Crystal record: YCu2InO4 (C2/m)

YCu2InO4 was derived from ScCu2InO4 (C2/m; itself made from CuInO2 by substitution) by replacing Sc by Y.

We optimised the atoms and lattice with plane-wave PBEsol in VASP, keeping the symmetry. We then ran the hybrid HSE06 (VASP) on the result. For comparison we relaxed it with PBE+U (Quantum ESPRESSO; U = 6 eV on Cu 3d with ortho-atomic projectors) and the machine-learned potential MACE-MPA-0.

Computing times, on virtual CPUs of a shared server
Method | k-points | One run
PBEsol (VASP) | 8×8×5 | not given
PBE+U (Quantum ESPRESSO) | 8×8×5 | 2.9 min on 8 CPUs
MS2 (GPAW) | 8×8×5 | not given
HSE06 (VASP) | 5×5×3 | not given
MACE-MPA-0 | n/a | under 1 s on 1 CPU
One run is the wall time to compute the 8-atom cell from scratch, at fixed geometry with those k-points, plus any analysis of its bands, orbitals and charges, which differs between methods.

Monoclinic, C2/m (No. 12), with a = 11.602 Å, b = 3.428 Å, c = 5.902 Å, β = 100.1°
O 4i (0.0917, 0, 0.188), 4i (0.4093, 0, 0.295)
Y 2c (0, 0, 1/2)
Cu 4i (0.2505, 0, 0.233)
In 2b (0, 1/2, 0)

Y has 6 O at 2.25 to 2.28 Å; In has 6 O at 2.19 to 2.21 Å.

At 0 K, MACE-MPA-0 finds no imaginary vibration in a supercell of 64 atoms.

Band gap (eV): PBEsol gives 1.17, HSE06 gives 2.53
Formation energy (eV/atom): PBEsol gives −1.792, MACE-MPA-0 gives −1.857
Volume per atom (Å³): PBEsol gives 14.44, PBE+U gives 15.09, MACE-MPA-0 gives 15.19
Bulk modulus (GPa): MACE-MPA-0 gives 113
Harmonic-mean electron mass (m_e): PBEsol gives 0.522

In PBEsol the gap is indirect; the valence edge is mainly Cu d.